Crystal record: NaCa2PO (P4/mmm)

This crystal was modelled from NaCa2SbO (P4/mmm) by replacing Sb by P.

How was it computed?
VASP relaxed the cell in HSE06, with PBE PAW potentials (O, Na_pv, P, Ca_sv), a 520 eV cutoff, Gaussian smearing of 0.02 eV, 25% exact exchange screened at 0.2 1/Å, and energies, forces and stresses corrected to twice the k-points along each axis by r2SCAN's change. A copy was also relaxed with r2SCAN (VASP).

Computing times, on virtual CPUs of a shared Intel Xeon server
Method | k-points | One run
HSE06 (VASP) | 5×5×5 | 4.5 min on 12 CPUs
r2SCAN (VASP) | 6×6×6 | 86 s on 1 CPU
r2SCAN+D3(BJ) (VASP) | 6×6×6 | 97 s on 1 CPU
mBEEF (VASP) | 6×6×6 | 1.7 min on 1 CPU
DD-RSH-CAM (VASP) | 3×3×3 | 2 min on 1 CPU
One run is the wall time to compute the 5-atom cell from scratch, at fixed geometry with those k-points, plus any analysis of its bands, orbitals and charges, which differs between methods. One run of DD-RSH-CAM (VASP) leaves out the run for its permittivity. Semilocal runs correct the energies, forces and stresses of HSE06 (VASP) for a coarse k-mesh, and a single run's time leaves them out.

A machine-learned potential finds that this structure, once disturbed, distorts and gains at least 9 meV per atom. The formation energy's elemental references include orthorhombic P.

What does the calculation predict?
Band gap (eV): HSE06 gives 1.82, r2SCAN gives 1.37
Formation energy (eV/atom): HSE06 gives −1.677, r2SCAN gives −1.829
Volume per atom (Å³): HSE06 gives 18.87, r2SCAN gives 18.85

In HSE06 the gap is direct; the valence edge is mainly P p; the conduction edge is mainly Ca d. Local-orbital LDA in the program SIESTA disagrees on the band gap, giving 0.77 eV. All-electron LDA in the program Elk disagrees on the band gap, giving 0.87 eV.

What is known of its stability?
At 0 K, PBEsol in the program Quantum ESPRESSO finds no imaginary vibration at the zone centre, though the machine-learned potential MACE-MPA-0+D3(BJ) finds it unstable, with imaginary vibration in a supercell of 80 atoms (down to 73i cm⁻¹).

Where are the atoms?
The crystal is tetragonal (P4/mmm). Its primitive cell in JSON:
{"lattice_angstrom": [[4.6394, 0.0, 0.0], [0.0, 4.6394, 0.0], [0.0, 0.0, 4.3841]], "species": ["O", "Na", "Ca", "Ca", "P"], "fractional": [[0.0, 0.0, 0.5], [0.0, 0.0, 0.0], [0.0, 0.5, 0.5], [0.5, 0.0, 0.5], [0.5, 0.5, 0.0]]}